TiTa3Nb2N6 (R32)

The starting structure is that of NbN (P6_3/mmc), with 1/2 of the Nb replaced by Ta and 1/6 of the Nb replaced by Ti in one ordered arrangement.

Method
r2SCAN: meta-GGA DFT, gave the structure
HSE06: hybrid DFT, relaxed for itself

Computing times, on virtual CPUs of a shared AMD EPYC server
Method | k-points | One run
r2SCAN | 8×8×8 | 83 s on 1 CPU
r2SCAN+SOC | 8×8×8 | 1.8 min on 2 CPUs
HSE03 | 8×8×8 | 69 s on 8 CPUs
HSE06 | 8×8×8 | 86 s on 8 CPUs
PBEsol+DMFT (w2dynamics) | 8×8×8 | not given
One run is the wall time to compute the 12-atom cell from scratch, at fixed geometry with those k-points, plus any analysis of its bands, orbitals and charges, which differs between methods. DMFT's k-points and times are for primitive cells, which can have fewer atoms, and one run covers its bands and all the iterations of its loop.

The resistivity is only the part that phonons cause in a perfect, ordered crystal, by the Boltzmann equation with harmonic phonons and no thermal expansion. In tests, half of 74 compounds measured 1.1 to 2 times r2SCAN's value, or 1.2 to 2.1 times PBEsol's, in part from their defects. A quarter measured more, carbides often several times as much, and a few about a third less than was computed. Spin-orbit coupling is left out, and can matter with Ta: in tests with Ta, W, Re, Ir and Pt, leaving it out put the resistivity 4 to 36% low. The mean over directions is the inverse of the mean conductivity, and is near a polycrystal's value. HSE06 tends to make a metal's bands too wide and its moments too large, so a GGA is often nearer to measurement.

Structure
data_TiTa3Nb2N6
_symmetry_space_group_name_H-M 'R32'
_symmetry_Int_Tables_number 155
_cell_length_a 5.12
_cell_length_b 5.12
_cell_length_c 16.549
_cell_angle_alpha 90
_cell_angle_beta 90
_cell_angle_gamma 120
loop_
_atom_site_label
_atom_site_fract_x
_atom_site_fract_y
_atom_site_fract_z
N1 0 0.3313 0.0838
Ti1 0 0 0
Nb1 0 0 0.3333
Ta1 0 0.6668 0.5

Properties
Method | Formation energy (eV/atom) | Volume per atom (Å³) | Resistivity from phonons at 300 K (mean over directions), in μΩ cm
r2SCAN | −1.378 | 10.44 | 34.8
HSE06 | −1.319 | 10.29 | n/a

It has no band gap in r2SCAN, and the states at the Fermi level are mainly Ta d and Nb d. It has none in HSE03 or HSE06 either. PBEsol in a DFT program disagrees on the resistivity from phonons at 300 K (mean over directions), giving 23.6 μΩ cm. Dynamical mean-field theory (PBEsol+DMFT in w2dynamics; U = 3.1 eV and J = 0.48 eV on Nb d; U = 4.6 eV and J = 0.57 eV on Ti d; a static U of 6 eV on N p) describes the paramagnet at 600 K. Such results depend on U and J, and some true Mott insulators stay metals. The paramagnet is a Fermi liquid. It has a mass enhancement of 1.1 and no large unscreened d moment.

Stability
At 0 K, r2SCAN finds no imaginary vibration in a supercell of 96 atoms.